Relaxed structures: ZrTa3C4

In ZrTa3C4, every Zr atom was replaced by Al, Ti or Hf. Each began in the structure of ZrTa3C4, and the atoms and the lattice relaxed within its symmetry.

AlTa3C4 (C2/m), relaxed in PBEsol (VASP):
{"group": "C2/m", "cell": {"a": 10.309, "b": 3.107, "c": 5.394, "beta": 99.72}, "sites": [["Al", "2d", 0, 0.5, 0.5], ["C", "4i", 0.121, 0, 0.3786], ["C", "4i", 0.1247, 0.5, 0.8709], ["Ta", "2a", 0, 0, 0], ["Ta", "4i", 0.2474, 0, 0.7467]]}

TiTa3C4 (C2/m), relaxed in r2SCAN (VASP):
{"group": "C2/m", "cell": {"a": 10.406, "b": 3.139, "c": 5.436, "beta": 100.1}, "sites": [["C", "4i", 0.1238, 0, 0.3762], ["C", "4i", 0.1244, 0.5, 0.8727], ["Ta", "2a", 0, 0, 0], ["Ta", "4i", 0.2478, 0, 0.7466], ["Ti", "2d", 0, 0.5, 0.5]]}

HfTa3C4 (C2/m), relaxed in PBEsol (VASP):
{"group": "C2/m", "cell": {"a": 10.509, "b": 3.165, "c": 5.484, "beta": 100.06}, "sites": [["C", "4i", 0.126, 0.5, 0.8798], ["C", "4i", 0.1278, 0, 0.3714], ["Hf", "2d", 0, 0.5, 0.5], ["Ta", "2a", 0, 0, 0], ["Ta", "4i", 0.2489, 0, 0.7505]]}

AlTa3C4 (C2/m), held on the lattice of ZrTa3C4, relaxed in r2SCAN (VASP):
{"group": "C2/m", "cell": {"a": 10.612, "b": 3.194, "c": 5.54, "beta": 100.09}, "sites": [["Al", "2d", 0, 0.5, 0.5], ["C", "4i", 0.1226, 0, 0.3775], ["C", "4i", 0.1248, 0.5, 0.8716], ["Ta", "2a", 0, 0, 0], ["Ta", "4i", 0.2445, 0, 0.7454]]}

AlTa3C4 (C2/m), held on the lattice of ZrTa3C4, relaxed in PBEsol (VASP):
{"group": "C2/m", "cell": {"a": 10.545, "b": 3.175, "c": 5.505, "beta": 100.08}, "sites": [["Al", "2d", 0, 0.5, 0.5], ["C", "4i", 0.1225, 0, 0.3772], ["C", "4i", 0.1249, 0.5, 0.8721], ["Ta", "2a", 0, 0, 0], ["Ta", "4i", 0.2459, 0, 0.7466]]}
